Relaxed structures: In8SeSTe6

A uniaxial stress strained In8SeSTe6 along [010]. Positive strain is tensile. Indices refer to the conventional cell of the ordered crystal (Cmm2). The atoms and the rest of the lattice relaxed, so that the only stress is the imposed one.

In8SeSTe6 (Cmm2), -1.5% uniaxial strain along [010], relaxed in PBE (VASP):
{"group": "Cmm2", "cell": {"a": 7.15, "b": 11.9, "c": 12.148}, "sites": [["In", "4c", 0.25, 0.25, 0.0009], ["In", "4c", 0.25, 0.25, 0.5021], ["In", "4d", 0.241, 0, 0.7592], ["In", "4d", 0.2441, 0.5, 0.2425], ["S", "2a", 0, 0, 0.911], ["Se", "2b", 0, 0.5, 0.0771], ["Te", "2a", 0, 0, 0.5708], ["Te", "2b", 0, 0.5, 0.4287], ["Te", "4e", 0, 0.1836, 0.2454], ["Te", "4e", 0, 0.3177, 0.7561]]}

In8SeSTe6 (Cmm2), +1.5% uniaxial strain along [010], relaxed in PBE (VASP):
{"group": "Cmm2", "cell": {"a": 7.119, "b": 12.262, "c": 12.054}, "sites": [["In", "4c", 0.25, 0.25, 0.0013], ["In", "4c", 0.25, 0.25, 0.5023], ["In", "4d", 0.2415, 0, 0.7591], ["In", "4d", 0.2446, 0.5, 0.2424], ["S", "2a", 0, 0, 0.9117], ["Se", "2b", 0, 0.5, 0.0761], ["Te", "2a", 0, 0, 0.5694], ["Te", "2b", 0, 0.5, 0.4299], ["Te", "4e", 0, 0.1796, 0.2452], ["Te", "4e", 0, 0.3216, 0.7563]]}

In8SeSTe6 (Cmm2), +3% uniaxial strain along [010], relaxed in PBE (VASP):
{"group": "Cmm2", "cell": {"a": 7.106, "b": 12.443, "c": 12.01}, "sites": [["In", "4c", 0.25, 0.25, 0.0015], ["In", "4c", 0.25, 0.25, 0.5024], ["In", "4d", 0.2418, 0, 0.759], ["In", "4d", 0.2448, 0.5, 0.2423], ["S", "2a", 0, 0, 0.912], ["Se", "2b", 0, 0.5, 0.0756], ["Te", "2a", 0, 0, 0.5687], ["Te", "2b", 0, 0.5, 0.4305], ["Te", "4e", 0, 0.1775, 0.2451], ["Te", "4e", 0, 0.3236, 0.7563]]}

In8SeSTe6 (Cmm2), +3% uniaxial strain along [010], other dimensions held, relaxed in PBE (VASP):
{"group": "Cmm2", "cell": {"a": 7.133, "b": 12.443, "c": 12.101}, "sites": [["In", "4c", 0.25, 0.25, 0.0016], ["In", "4c", 0.25, 0.25, 0.5026], ["In", "4d", 0.2416, 0, 0.7586], ["In", "4d", 0.2447, 0.5, 0.2426], ["S", "2a", 0, 0, 0.9102], ["Se", "2b", 0, 0.5, 0.0773], ["Te", "2a", 0, 0, 0.5697], ["Te", "2b", 0, 0.5, 0.4293], ["Te", "4e", 0, 0.1772, 0.2448], ["Te", "4e", 0, 0.3239, 0.7566]]}
